Relaxed structures: CsH2I

Biaxial strain was applied to CsH2I in the (001) plane. Positive strain is tensile. Indices refer to the conventional cell of the ordered crystal (Pmmn). The atoms and the rest of the lattice relaxed, so that the only stress is the imposed one.

CsH2I (Pmmn), relaxed in PBEsol (our DFT code):
{"group": "Pmmn", "origin": 2, "cell": {"a": 5.393, "b": 5.6, "c": 7.87}, "sites": [["Cs", "2a", 0.25, 0.25, 0.7533], ["H", "4e", 0.25, 0.6814, 0.4563], ["I", "2a", 0.25, 0.25, 0.233]]}

CsH2I (Pmmn), relaxed in WC (Quantum ESPRESSO):
{"group": "Pmmn", "origin": 2, "cell": {"a": 5.4, "b": 5.618, "c": 7.877}, "sites": [["Cs", "2a", 0.25, 0.25, 0.7536], ["H", "4e", 0.25, 0.681, 0.4533], ["I", "2a", 0.25, 0.25, 0.2341]]}

CsH2I (Pmmn), relaxed in MS2 (VASP):
{"group": "Pmmn", "origin": 2, "cell": {"a": 5.508, "b": 5.704, "c": 8.085}, "sites": [["Cs", "2a", 0.25, 0.25, 0.7554], ["H", "4e", 0.25, 0.6845, 0.4611], ["I", "2a", 0.25, 0.25, 0.2312]]}

CsH2I (Pmmn), relaxed in mBEEF (VASP):
{"group": "Pmmn", "origin": 2, "cell": {"a": 5.553, "b": 5.687, "c": 8.536}, "sites": [["Cs", "2a", 0.25, 0.25, 0.7673], ["H", "4e", 0.25, 0.6856, 0.4726], ["I", "2a", 0.25, 0.25, 0.2202]]}

CsH2I (Pmmn), relaxed in LDA (CP2K):
{"group": "Pmmn", "origin": 2, "cell": {"a": 5.25, "b": 5.418, "c": 7.701}, "sites": [["Cs", "2a", 0.25, 0.25, 0.7473], ["H", "4e", 0.25, 0.6799, 0.4673], ["I", "2a", 0.25, 0.25, 0.2243]]}

CsH2I (Pmmn), +0.8% biaxial strain in the (001) plane, relaxed in r2SCAN (our DFT code):
{"group": "Pmmn", "origin": 2, "cell": {"a": 5.544, "b": 5.738, "c": 8.047}, "sites": [["Cs", "2a", 0.25, 0.25, 0.7529], ["H", "4e", 0.25, 0.685, 0.4639], ["I", "2a", 0.25, 0.25, 0.2302]]}

CsH2I (Pmmn), +0.8% biaxial strain in the (001) plane, relaxed in PBEsol (our DFT code):
{"group": "Pmmn", "origin": 2, "cell": {"a": 5.436, "b": 5.644, "c": 7.825}, "sites": [["Cs", "2a", 0.25, 0.25, 0.7525], ["H", "4e", 0.25, 0.682, 0.4545], ["I", "2a", 0.25, 0.25, 0.2345]]}

CsH2I (Pmmn), +0.8% biaxial strain in the (001) plane, relaxed in WC (Quantum ESPRESSO):
{"group": "Pmmn", "origin": 2, "cell": {"a": 5.443, "b": 5.663, "c": 7.831}, "sites": [["Cs", "2a", 0.25, 0.25, 0.7528], ["H", "4e", 0.25, 0.6815, 0.4516], ["I", "2a", 0.25, 0.25, 0.2357]]}

CsH2I (Pmmn), +0.8% biaxial strain in the (001) plane, relaxed in MS2 (VASP):
{"group": "Pmmn", "origin": 2, "cell": {"a": 5.555, "b": 5.746, "c": 8.029}, "sites": [["Cs", "2a", 0.25, 0.25, 0.7544], ["H", "4e", 0.25, 0.6849, 0.4598], ["I", "2a", 0.25, 0.25, 0.2329]]}

CsH2I (Pmmn), +0.8% biaxial strain in the (001) plane, relaxed in mBEEF (VASP):
{"group": "Pmmn", "origin": 2, "cell": {"a": 5.594, "b": 5.731, "c": 8.444}, "sites": [["Cs", "2a", 0.25, 0.25, 0.7651], ["H", "4e", 0.25, 0.6861, 0.4718], ["I", "2a", 0.25, 0.25, 0.2223]]}

CsH2I (Pmmn), +0.8% biaxial strain in the (001) plane, relaxed in LDA (CP2K):
{"group": "Pmmn", "origin": 2, "cell": {"a": 5.292, "b": 5.462, "c": 7.663}, "sites": [["Cs", "2a", 0.25, 0.25, 0.747], ["H", "4e", 0.25, 0.6805, 0.4659], ["I", "2a", 0.25, 0.25, 0.2261]]}

CsH2I (Pmmn), +1.6% biaxial strain in the (001) plane, relaxed in r2SCAN (our DFT code):
{"group": "Pmmn", "origin": 2, "cell": {"a": 5.588, "b": 5.784, "c": 7.999}, "sites": [["Cs", "2a", 0.25, 0.25, 0.752], ["H", "4e", 0.25, 0.6855, 0.4625], ["I", "2a", 0.25, 0.25, 0.2317]]}

CsH2I (Pmmn), +1.6% biaxial strain in the (001) plane, relaxed in PBEsol (our DFT code):
{"group": "Pmmn", "origin": 2, "cell": {"a": 5.479, "b": 5.689, "c": 7.785}, "sites": [["Cs", "2a", 0.25, 0.25, 0.7518], ["H", "4e", 0.25, 0.6825, 0.4526], ["I", "2a", 0.25, 0.25, 0.2359]]}

CsH2I (Pmmn), +1.6% biaxial strain in the (001) plane, relaxed in WC (Quantum ESPRESSO):
{"group": "Pmmn", "origin": 2, "cell": {"a": 5.486, "b": 5.708, "c": 7.792}, "sites": [["Cs", "2a", 0.25, 0.25, 0.7521], ["H", "4e", 0.25, 0.6821, 0.4496], ["I", "2a", 0.25, 0.25, 0.237]]}

CsH2I (Pmmn), +1.6% biaxial strain in the (001) plane, relaxed in MS2 (VASP):
{"group": "Pmmn", "origin": 2, "cell": {"a": 5.599, "b": 5.792, "c": 7.979}, "sites": [["Cs", "2a", 0.25, 0.25, 0.7534], ["H", "4e", 0.25, 0.6854, 0.4581], ["I", "2a", 0.25, 0.25, 0.2344]]}

CsH2I (Pmmn), +1.6% biaxial strain in the (001) plane, relaxed in mBEEF (VASP):
{"group": "Pmmn", "origin": 2, "cell": {"a": 5.639, "b": 5.777, "c": 8.348}, "sites": [["Cs", "2a", 0.25, 0.25, 0.7629], ["H", "4e", 0.25, 0.6866, 0.4706], ["I", "2a", 0.25, 0.25, 0.2245]]}

CsH2I (Pmmn), +1.6% biaxial strain in the (001) plane, relaxed in LDA (CP2K):
{"group": "Pmmn", "origin": 2, "cell": {"a": 5.334, "b": 5.505, "c": 7.628}, "sites": [["Cs", "2a", 0.25, 0.25, 0.7468], ["H", "4e", 0.25, 0.6811, 0.4644], ["I", "2a", 0.25, 0.25, 0.2278]]}

CsH2I (Pmmn), +2.4% biaxial strain in the (001) plane, relaxed in r2SCAN (our DFT code):
{"group": "Pmmn", "origin": 2, "cell": {"a": 5.632, "b": 5.829, "c": 7.956}, "sites": [["Cs", "2a", 0.25, 0.25, 0.7512], ["H", "4e", 0.25, 0.686, 0.4612], ["I", "2a", 0.25, 0.25, 0.233]]}

CsH2I (Pmmn), +2.4% biaxial strain in the (001) plane, relaxed in PBEsol (our DFT code):
{"group": "Pmmn", "origin": 2, "cell": {"a": 5.523, "b": 5.734, "c": 7.75}, "sites": [["Cs", "2a", 0.25, 0.25, 0.7513], ["H", "4e", 0.25, 0.683, 0.4508], ["I", "2a", 0.25, 0.25, 0.2372]]}

CsH2I (Pmmn), +2.4% biaxial strain in the (001) plane, relaxed in WC (Quantum ESPRESSO):
{"group": "Pmmn", "origin": 2, "cell": {"a": 5.529, "b": 5.753, "c": 7.759}, "sites": [["Cs", "2a", 0.25, 0.25, 0.7516], ["H", "4e", 0.25, 0.6826, 0.4474], ["I", "2a", 0.25, 0.25, 0.2382]]}

CsH2I (Pmmn), +2.4% biaxial strain in the (001) plane, relaxed in MS2 (VASP):
{"group": "Pmmn", "origin": 2, "cell": {"a": 5.643, "b": 5.837, "c": 7.943}, "sites": [["Cs", "2a", 0.25, 0.25, 0.7527], ["H", "4e", 0.25, 0.6859, 0.4563], ["I", "2a", 0.25, 0.25, 0.2355]]}

CsH2I (Pmmn), +2.4% biaxial strain in the (001) plane, relaxed in mBEEF (VASP):
{"group": "Pmmn", "origin": 2, "cell": {"a": 5.683, "b": 5.822, "c": 8.258}, "sites": [["Cs", "2a", 0.25, 0.25, 0.7605], ["H", "4e", 0.25, 0.6871, 0.4697], ["I", "2a", 0.25, 0.25, 0.2266]]}

CsH2I (Pmmn), +2.4% biaxial strain in the (001) plane, relaxed in LDA (CP2K):
{"group": "Pmmn", "origin": 2, "cell": {"a": 5.376, "b": 5.549, "c": 7.598}, "sites": [["Cs", "2a", 0.25, 0.25, 0.7465], ["H", "4e", 0.25, 0.6816, 0.4627], ["I", "2a", 0.25, 0.25, 0.2295]]}

CsH2I (Pmmn), +2.4% biaxial strain in the (001) plane, other dimensions held, relaxed in r2SCAN (our DFT code):
{"group": "Pmmn", "origin": 2, "cell": {"a": 5.632, "b": 5.829, "c": 8.101}, "sites": [["Cs", "2a", 0.25, 0.25, 0.7539], ["H", "4e", 0.25, 0.686, 0.4611], ["I", "2a", 0.25, 0.25, 0.2316]]}

CsH2I (Pmmn), +2.4% biaxial strain in the (001) plane, other dimensions held, relaxed in PBEsol (our DFT code):
{"group": "Pmmn", "origin": 2, "cell": {"a": 5.523, "b": 5.734, "c": 7.87}, "sites": [["Cs", "2a", 0.25, 0.25, 0.7532], ["H", "4e", 0.25, 0.683, 0.4503], ["I", "2a", 0.25, 0.25, 0.2361]]}

CsH2I (Pmmn), +2.4% biaxial strain in the (001) plane, other dimensions held, relaxed in WC (Quantum ESPRESSO):
{"group": "Pmmn", "origin": 2, "cell": {"a": 5.529, "b": 5.753, "c": 7.876}, "sites": [["Cs", "2a", 0.25, 0.25, 0.7535], ["H", "4e", 0.25, 0.6826, 0.4469], ["I", "2a", 0.25, 0.25, 0.2371]]}

CsH2I (Pmmn), +2.4% biaxial strain in the (001) plane, other dimensions held, relaxed in MS2 (VASP):
{"group": "Pmmn", "origin": 2, "cell": {"a": 5.643, "b": 5.837, "c": 8.087}, "sites": [["Cs", "2a", 0.25, 0.25, 0.7553], ["H", "4e", 0.25, 0.6859, 0.4559], ["I", "2a", 0.25, 0.25, 0.234]]}

CsH2I (Pmmn), +2.4% biaxial strain in the (001) plane, other dimensions held, relaxed in mBEEF (VASP):
{"group": "Pmmn", "origin": 2, "cell": {"a": 5.683, "b": 5.822, "c": 8.539}, "sites": [["Cs", "2a", 0.25, 0.25, 0.7674], ["H", "4e", 0.25, 0.687, 0.4695], ["I", "2a", 0.25, 0.25, 0.2226]]}

CsH2I (Pmmn), +2.4% biaxial strain in the (001) plane, other dimensions held, relaxed in LDA (CP2K):
{"group": "Pmmn", "origin": 2, "cell": {"a": 5.376, "b": 5.549, "c": 7.7}, "sites": [["Cs", "2a", 0.25, 0.25, 0.7482], ["H", "4e", 0.25, 0.6816, 0.4627], ["I", "2a", 0.25, 0.25, 0.2286]]}
